Relaxed structures: Nb2CrRuN2

Films of Nb2CrRuN2 with (110) faces were cut to different thicknesses. Each has the bulk's composition, and bare surfaces. The in-plane lattice was held at the bulk's, and all atoms relaxed.

Nb2CrRuN2 (P4mm), relaxed in r2SCAN:
{"group": "P4mm", "cell": {"a": 3.026, "c": 7.54}, "sites": [["Cr", "1a", 0, 0, 0.3949], ["N", "1a", 0, 0, 0.1308], ["N", "1b", 0.5, 0.5, 0.869], ["Nb", "1a", 0, 0, 0.8362], ["Nb", "1b", 0.5, 0.5, 0.1761], ["Ru", "1b", 0.5, 0.5, 0.5931]]}

Nb2CrRuN2 (P4mm), relaxed in PBEsol:
{"group": "P4mm", "cell": {"a": 3.016, "c": 7.454}, "sites": [["Cr", "1a", 0, 0, 0.3949], ["N", "1a", 0, 0, 0.1344], ["N", "1b", 0.5, 0.5, 0.8681], ["Nb", "1a", 0, 0, 0.8399], ["Nb", "1b", 0.5, 0.5, 0.1702], ["Ru", "1b", 0.5, 0.5, 0.5925]]}

The (110) surface of Nb2CrRuN2 (P4mm), 4.3 Å film, relaxed in r2SCAN:
12
Lattice="7.5407 0 0 0 4.2797 0 0 0 15.1332" pbc="T T F"
N 6.392 2.14 6.325
N 1.109 0 6.423
Ru 3.277 0 6.558
Nb 6.307 0 6.599
Nb 1.084 2.14 6.626
Cr 4.453 2.14 6.562
Nb 1.084 0 8.507
Nb 6.307 2.14 8.535
Cr 4.453 0 8.571
Ru 3.277 2.14 8.575
N 1.109 2.14 8.71
N 6.392 0 8.808

The (110) surface of Nb2CrRuN2 (P4mm), 4.3 Å film, relaxed in PBEsol:
12
Lattice="7.4545 0 0 0 4.2655 0 0 0 15.1332" pbc="T T F"
N 6.314 2.133 6.331
N 1.101 0 6.421
Ru 3.224 0 6.559
Nb 6.261 0 6.603
Nb 1.064 2.133 6.627
Cr 4.398 2.133 6.563
Nb 1.064 0 8.506
Nb 6.261 2.133 8.53
Cr 4.398 0 8.57
Ru 3.224 2.133 8.574
N 1.101 2.133 8.712
N 6.314 0 8.802

The (110) surface of Nb2CrRuN2 (P4mm), 6.4 Å film, relaxed in r2SCAN:
18
Lattice="7.5407 0 0 0 4.2797 0 0 0 17.2665" pbc="T T F"
N 6.417 2.14 6.34
N 1.062 0 6.38
Nb 6.28 0 6.582
Nb 1.112 2.14 6.57
Ru 3.17 0 6.665
Cr 4.487 2.14 6.661
Nb 1.271 0 8.633
Cr 4.564 0 8.633
N 6.599 0 8.633
N 1.007 2.14 8.633
Ru 3.109 2.14 8.633
Nb 6.262 2.14 8.633
Ru 3.17 0 10.601
Cr 4.487 2.14 10.606
Nb 6.28 0 10.684
Nb 1.112 2.14 10.697
N 1.062 0 10.887
N 6.417 2.14 10.926

The (110) surface of Nb2CrRuN2 (P4mm), 6.4 Å film, relaxed in PBEsol:
18
Lattice="7.4545 0 0 0 4.2655 0 0 0 17.2665" pbc="T T F"
N 6.312 2.133 6.303
N 1.085 0 6.361
Nb 6.352 0 6.57
Nb 1.019 2.133 6.575
Ru 3.135 0 6.685
Cr 4.455 2.133 6.673
Nb 1.199 0 8.633
Cr 4.492 0 8.633
N 6.455 0 8.633
N 0.989 2.133 8.633
Ru 3.049 2.133 8.633
Nb 6.19 2.133 8.633
Ru 3.135 0 10.582
Cr 4.455 2.133 10.594
Nb 6.352 0 10.696
Nb 1.019 2.133 10.692
N 1.085 0 10.906
N 6.312 2.133 10.963

The (110) surface of Nb2CrRuN2 (P4mm), 8.5 Å film, relaxed in r2SCAN:
24
Lattice="7.5407 0 0 0 4.2797 0 0 0 19.3997" pbc="T T F"
N 1.071 0 6.292
N 6.39 2.14 6.3
Nb 6.402 0 6.543
Nb 1.043 2.14 6.542
Ru 3.165 0 6.709
Cr 4.513 2.14 6.714
Nb 1.219 0 8.537
N 6.55 0 8.612
N 1.001 2.14 8.618
Nb 6.255 2.14 8.581
Cr 4.551 0 8.654
Ru 3.084 2.14 8.72
Ru 3.084 0 10.68
Cr 4.551 2.14 10.745
N 1.001 0 10.781
Nb 6.255 0 10.819
N 6.55 2.14 10.788
Nb 1.219 2.14 10.862
Cr 4.513 0 12.686
Ru 3.165 2.14 12.69
Nb 1.043 0 12.858
Nb 6.402 2.14 12.856
N 6.39 0 13.1
N 1.071 2.14 13.108

The (110) surface of Nb2CrRuN2 (P4mm), 8.5 Å film, relaxed in PBEsol:
24
Lattice="7.4545 0 0 0 4.2655 0 0 0 19.3997" pbc="T T F"
N 1.082 0 6.294
N 6.295 2.133 6.295
Nb 6.368 0 6.556
Nb 1.011 2.133 6.556
Ru 3.124 0 6.723
Cr 4.455 2.133 6.724
Nb 1.175 0 8.554
N 6.449 0 8.626
N 0.996 2.133 8.626
Nb 6.221 2.133 8.581
Cr 4.503 0 8.672
Ru 3.048 2.133 8.727
Ru 3.048 0 10.673
Cr 4.503 2.133 10.728
N 0.996 0 10.773
Nb 6.221 0 10.818
Nb 1.175 2.133 10.845
N 6.449 2.133 10.774
Cr 4.455 0 12.675
Ru 3.124 2.133 12.676
Nb 1.011 0 12.843
Nb 6.368 2.133 12.844
N 6.295 0 13.105
N 1.082 2.133 13.105
